Relaxed structures: InSn

In InSn, every Sn atom was replaced by Mg or Sc. Each began in the structure of InSn, and the atoms and the lattice relaxed within its symmetry.

InSn (P4/mmm), relaxed in r2SCAN (our DFT code):
{"group": "P4/mmm", "cell": {"a": 3.156, "c": 5.416}, "sites": [["In", "1a", 0, 0, 0], ["Sn", "1d", 0.5, 0.5, 0.5]]}

InSn (P4/mmm), relaxed in PBEsol (our DFT code):
{"group": "P4/mmm", "cell": {"a": 3.149, "c": 5.274}, "sites": [["In", "1a", 0, 0, 0], ["Sn", "1d", 0.5, 0.5, 0.5]]}

InSn (P4/mmm), relaxed in optPBE-vdW (VASP):
{"group": "P4/mmm", "cell": {"a": 3.247, "c": 5.433}, "sites": [["In", "1a", 0, 0, 0], ["Sn", "1d", 0.5, 0.5, 0.5]]}

InSn (P4/mmm), relaxed in PBEsol+SOC (VASP):
{"group": "P4/mmm", "cell": {"a": 3.142, "c": 5.295}, "sites": [["In", "1a", 0, 0, 0], ["Sn", "1d", 0.5, 0.5, 0.5]]}

InSn (P4/mmm), relaxed in SCAN (VASP):
{"group": "P4/mmm", "cell": {"a": 3.143, "c": 5.456}, "sites": [["In", "1a", 0, 0, 0], ["Sn", "1d", 0.5, 0.5, 0.5]]}

InSn (P4/mmm), relaxed in HSE06 (our DFT code):
{"group": "P4/mmm", "cell": {"a": 3.094, "c": 5.723}, "sites": [["In", "1a", 0, 0, 0], ["Sn", "1d", 0.5, 0.5, 0.5]]}

InMg (P4/mmm), relaxed in r2SCAN (our DFT code):
{"group": "P4/mmm", "cell": {"a": 3.242, "c": 4.325}, "sites": [["In", "1a", 0, 0, 0], ["Mg", "1d", 0.5, 0.5, 0.5]]}

InMg (P4/mmm), relaxed in PBEsol (our DFT code):
{"group": "P4/mmm", "cell": {"a": 3.236, "c": 4.299}, "sites": [["In", "1a", 0, 0, 0], ["Mg", "1d", 0.5, 0.5, 0.5]]}

InSc (P4/mmm), relaxed in optPBE-vdW (VASP):
{"group": "P4/mmm", "cell": {"a": 3.25, "c": 4.297}, "sites": [["In", "1a", 0, 0, 0], ["Sc", "1d", 0.5, 0.5, 0.5]]}

InSc (P4/mmm), relaxed in PBEsol+SOC (VASP):
{"group": "P4/mmm", "cell": {"a": 3.192, "c": 4.24}, "sites": [["In", "1a", 0, 0, 0], ["Sc", "1d", 0.5, 0.5, 0.5]]}

InSc (P4/mmm), relaxed in SCAN (VASP):
{"group": "P4/mmm", "cell": {"a": 3.234, "c": 4.212}, "sites": [["In", "1a", 0, 0, 0], ["Sc", "1d", 0.5, 0.5, 0.5]]}
